Relaxed structures: Pt3Pd3GeSi2

Biaxial strain was applied to Pt3Pd3GeSi2 in the (0001) plane. Positive strain is tensile. Indices refer to the conventional cell of the ordered crystal (P-62m). The atoms and the rest of the lattice relaxed, so that the only stress is the imposed one.

Pt3Pd3GeSi2 (P-62m), relaxed in PBE (VASP):
{"group": "P-62m", "cell": {"a": 6.496, "c": 3.726}, "sites": [["Ge", "1b", 0, 0, 0.5], ["Pd", "3g", 0, 0.3972, 0.5], ["Pt", "3f", 0, 0.7245, 0], ["Si", "2c", "1/3", "2/3", 0]]}

Pt3Pd3GeSi2 (P-62m), +1.2% biaxial strain in the (0001) plane, relaxed in r2SCAN (VASP):
{"group": "P-62m", "cell": {"a": 6.525, "c": 3.641}, "sites": [["Ge", "1b", 0, 0, 0.5], ["Pd", "3g", 0, 0.3938, 0.5], ["Pt", "3f", 0, 0.7222, 0], ["Si", "2c", "1/3", "2/3", 0]]}

Pt3Pd3GeSi2 (P-62m), +1.2% biaxial strain in the (0001) plane, relaxed in PBE (VASP):
{"group": "P-62m", "cell": {"a": 6.574, "c": 3.654}, "sites": [["Ge", "1b", 0, 0, 0.5], ["Pd", "3g", 0, 0.394, 0.5], ["Pt", "3f", 0, 0.7216, 0], ["Si", "2c", "1/3", "2/3", 0]]}

Pt3Pd3GeSi2 (P-62m), +2.4% biaxial strain in the (0001) plane, relaxed in r2SCAN (VASP):
{"group": "P-62m", "cell": {"a": 6.603, "c": 3.567}, "sites": [["Ge", "1b", 0, 0, 0.5], ["Pd", "3g", 0, 0.3903, 0.5], ["Pt", "3f", 0, 0.7186, 0], ["Si", "2c", "1/3", "2/3", 0]]}

Pt3Pd3GeSi2 (P-62m), +2.4% biaxial strain in the (0001) plane, relaxed in PBE (VASP):
{"group": "P-62m", "cell": {"a": 6.652, "c": 3.578}, "sites": [["Ge", "1b", 0, 0, 0.5], ["Pd", "3g", 0, 0.3901, 0.5], ["Pt", "3f", 0, 0.7175, 0], ["Si", "2c", "1/3", "2/3", 0]]}

Pt3Pd3GeSi2 (P-62m), +3.6% biaxial strain in the (0001) plane, relaxed in r2SCAN (VASP):
{"group": "P-62m", "cell": {"a": 6.68, "c": 3.493}, "sites": [["Ge", "1b", 0, 0, 0.5], ["Pd", "3g", 0, 0.3862, 0.5], ["Pt", "3f", 0, 0.714, 0], ["Si", "2c", "1/3", "2/3", 0]]}

Pt3Pd3GeSi2 (P-62m), +3.6% biaxial strain in the (0001) plane, relaxed in PBE (VASP):
{"group": "P-62m", "cell": {"a": 6.73, "c": 3.499}, "sites": [["Ge", "1a", 0, 0, 0], ["Pd", "3f", 0, 0.3857, 0], ["Pt", "3g", 0, 0.7127, 0.5], ["Si", "2d", "1/3", "2/3", 0.5]]}

Pt3Pd3GeSi2 (P-62m), +3.6% biaxial strain in the (0001) plane, other dimensions held, relaxed in r2SCAN (VASP):
{"group": "P-62m", "cell": {"a": 6.68, "c": 3.708}, "sites": [["Ge", "1b", 0, 0, 0.5], ["Pd", "3g", 0, 0.3873, 0.5], ["Pt", "3f", 0, 0.7149, 0], ["Si", "2c", "1/3", "2/3", 0]]}

Pt3Pd3GeSi2 (P-62m), +3.6% biaxial strain in the (0001) plane, other dimensions held, relaxed in PBE (VASP):
{"group": "P-62m", "cell": {"a": 6.73, "c": 3.726}, "sites": [["Ge", "1a", 0, 0, 0], ["Pd", "3f", 0, 0.3879, 0], ["Pt", "3g", 0, 0.7145, 0.5], ["Si", "2d", "1/3", "2/3", 0.5]]}
